Relaxed structures: CaZnIn5

In CaZnIn5, one Ca atom in 4 was replaced by Na, Y or Hf. All runs used one cell of 28 atoms, in which the atoms and the lattice relaxed.

CaZnIn5 (P4/mmm), relaxed in r2SCAN:
{"group": "P4/mmm", "cell": {"a": 4.83, "c": 7.469}, "sites": [["Ca", "1a", 0, 0, 0], ["In", "1c", 0.5, 0.5, 0], ["In", "4i", 0, 0.5, 0.2947], ["Zn", "1b", 0, 0, 0.5]]}

CaZnIn5 (P4/mmm), relaxed in PBEsol:
{"group": "P4/mmm", "cell": {"a": 4.782, "c": 7.414}, "sites": [["Ca", "1a", 0, 0, 0], ["In", "1c", 0.5, 0.5, 0], ["In", "4i", 0, 0.5, 0.2943], ["Zn", "1b", 0, 0, 0.5]]}

CaZnIn5 (P4/mmm), relaxed in HISS:
{"group": "P4/mmm", "cell": {"a": 4.849, "c": 7.465}, "sites": [["Ca", "1a", 0, 0, 0], ["In", "1c", 0.5, 0.5, 0], ["In", "4i", 0, 0.5, 0.2945], ["Zn", "1b", 0, 0, 0.5]]}

CaZnIn5 (P4/mmm), relaxed in HSE06:
{"group": "P4/mmm", "cell": {"a": 4.87, "c": 7.499}, "sites": [["Ca", "1a", 0, 0, 0], ["In", "1c", 0.5, 0.5, 0], ["In", "4i", 0, 0.5, 0.2942], ["Zn", "1b", 0, 0, 0.5]]}

Na substituting for Ca in CaZnIn5 (P4/mmm), 1 in 4, relaxed in r2SCAN:
{"group": "I4/mmm", "cell": {"a": 9.676, "c": 14.864}, "sites": [["Ca", "2b", 0, 0, 0.5], ["Ca", "4c", 0, 0.5, 0], ["In", "8h", 0.2486, 0.2486, 0], ["In", "16n", 0, 0.2466, 0.1453], ["In", "16n", 0, 0.2508, 0.3528], ["Na", "2a", 0, 0, 0], ["Zn", "4d", 0, 0.5, 0.25], ["Zn", "4e", 0, 0, 0.252]]}

Na substituting for Ca in CaZnIn5 (P4/mmm), 1 in 4, relaxed in PBEsol:
{"group": "I4/mmm", "cell": {"a": 9.573, "c": 14.815}, "sites": [["Ca", "2b", 0, 0, 0.5], ["Ca", "4c", 0, 0.5, 0], ["In", "8h", 0.249, 0.249, 0], ["In", "16n", 0, 0.2473, 0.1457], ["In", "16n", 0, 0.2507, 0.3527], ["Na", "2a", 0, 0, 0], ["Zn", "4d", 0, 0.5, 0.25], ["Zn", "4e", 0, 0, 0.2519]]}

Na substituting for Ca in CaZnIn5 (P4/mmm), 1 in 4, relaxed in HISS:
{"group": "I4/mmm", "cell": {"a": 9.716, "c": 14.855}, "sites": [["Ca", "2b", 0, 0, 0.5], ["Ca", "4c", 0, 0.5, 0], ["In", "8h", 0.2488, 0.2488, 0], ["In", "16n", 0, 0.2465, 0.1449], ["In", "16n", 0, 0.2508, 0.3529], ["Na", "2a", 0, 0, 0], ["Zn", "4d", 0, 0.5, 0.25], ["Zn", "4e", 0, 0, 0.252]]}

Na substituting for Ca in CaZnIn5 (P4/mmm), 1 in 4, relaxed in HSE06:
{"group": "I4/mmm", "cell": {"a": 9.761, "c": 14.927}, "sites": [["Ca", "2b", 0, 0, 0.5], ["Ca", "4c", 0, 0.5, 0], ["In", "8h", 0.2489, 0.2489, 0], ["In", "16n", 0, 0.2466, 0.1449], ["In", "16n", 0, 0.2508, 0.3529], ["Na", "2a", 0, 0, 0], ["Zn", "4d", 0, 0.5, 0.25], ["Zn", "4e", 0, 0, 0.2521]]}

Y substituting for Ca in CaZnIn5 (P4/mmm), 1 in 4, relaxed in r2SCAN:
{"group": "I4/mmm", "cell": {"a": 9.592, "c": 15.038}, "sites": [["Ca", "2b", 0, 0, 0.5], ["Ca", "4c", 0, 0.5, 0], ["In", "8h", 0.2496, 0.2496, 0.5], ["In", "16n", 0, 0.2499, 0.1476], ["In", "16n", 0, 0.2505, 0.3523], ["Y", "2a", 0, 0, 0], ["Zn", "4d", 0, 0.5, 0.25], ["Zn", "4e", 0, 0, 0.2513]]}

Y substituting for Ca in CaZnIn5 (P4/mmm), 1 in 4, relaxed in PBEsol:
{"group": "I4/mmm", "cell": {"a": 9.494, "c": 14.936}, "sites": [["Ca", "2b", 0, 0, 0.5], ["Ca", "4c", 0, 0.5, 0], ["In", "8h", 0.2498, 0.2498, 0.5], ["In", "16n", 0, 0.2498, 0.1472], ["In", "16n", 0, 0.2505, 0.3527], ["Y", "2a", 0, 0, 0], ["Zn", "4d", 0, 0.5, 0.25], ["Zn", "4e", 0, 0, 0.2512]]}

Y substituting for Ca in CaZnIn5 (P4/mmm), 1 in 4, relaxed in HISS:
{"group": "I4/mmm", "cell": {"a": 9.618, "c": 15.032}, "sites": [["Ca", "2b", 0, 0, 0.5], ["Ca", "4c", 0, 0.5, 0], ["In", "8h", 0.2498, 0.2498, 0.5], ["In", "16n", 0, 0.2498, 0.1474], ["In", "16n", 0, 0.2505, 0.3523], ["Y", "2a", 0, 0, 0], ["Zn", "4d", 0, 0.5, 0.25], ["Zn", "4e", 0, 0, 0.2512]]}

Y substituting for Ca in CaZnIn5 (P4/mmm), 1 in 4, relaxed in HSE06:
{"group": "I4/mmm", "cell": {"a": 9.66, "c": 15.097}, "sites": [["Ca", "2b", 0, 0, 0.5], ["Ca", "4c", 0, 0.5, 0], ["In", "8h", 0.2499, 0.2499, 0.5], ["In", "16n", 0, 0.2496, 0.1473], ["In", "16n", 0, 0.2506, 0.3526], ["Y", "2a", 0, 0, 0], ["Zn", "4d", 0, 0.5, 0.25], ["Zn", "4e", 0, 0, 0.2516]]}

Hf substituting for Ca in CaZnIn5 (P4/mmm), 1 in 4, relaxed in r2SCAN:
{"group": "I4/mmm", "cell": {"a": 9.494, "c": 15.096}, "sites": [["Ca", "2b", 0, 0, 0.5], ["Ca", "4c", 0, 0.5, 0], ["Hf", "2a", 0, 0, 0], ["In", "8h", 0.248, 0.248, 0], ["In", "16n", 0, 0.2436, 0.1459], ["In", "16n", 0, 0.2536, 0.3525], ["Zn", "4d", 0, 0.5, 0.25], ["Zn", "4e", 0, 0, 0.2587]]}

Hf substituting for Ca in CaZnIn5 (P4/mmm), 1 in 4, relaxed in PBEsol:
{"group": "I4/mmm", "cell": {"a": 9.397, "c": 15.022}, "sites": [["Ca", "2b", 0, 0, 0.5], ["Ca", "4c", 0, 0.5, 0], ["Hf", "2a", 0, 0, 0], ["In", "8h", 0.248, 0.248, 0], ["In", "16n", 0, 0.2441, 0.1459], ["In", "16n", 0, 0.2532, 0.353], ["Zn", "4d", 0, 0.5, 0.25], ["Zn", "4e", 0, 0, 0.2579]]}

Hf substituting for Ca in CaZnIn5 (P4/mmm), 1 in 4, relaxed in HISS:
{"group": "I4/mmm", "cell": {"a": 9.544, "c": 15.018}, "sites": [["Ca", "2b", 0, 0, 0.5], ["Ca", "4c", 0, 0.5, 0], ["Hf", "2a", 0, 0, 0], ["In", "8h", 0.2484, 0.2484, 0], ["In", "16n", 0, 0.244, 0.1454], ["In", "16n", 0, 0.2534, 0.3526], ["Zn", "4d", 0, 0.5, 0.25], ["Zn", "4e", 0, 0, 0.2582]]}

Hf substituting for Ca in CaZnIn5 (P4/mmm), 1 in 4, relaxed in HSE06:
{"group": "I4/mmm", "cell": {"a": 9.57, "c": 15.134}, "sites": [["Ca", "2b", 0, 0, 0.5], ["Ca", "4c", 0, 0.5, 0], ["Hf", "2a", 0, 0, 0], ["In", "8h", 0.2483, 0.2483, 0], ["In", "16n", 0, 0.2437, 0.1454], ["In", "16n", 0, 0.2534, 0.3527], ["Zn", "4d", 0, 0.5, 0.25], ["Zn", "4e", 0, 0, 0.2586]]}
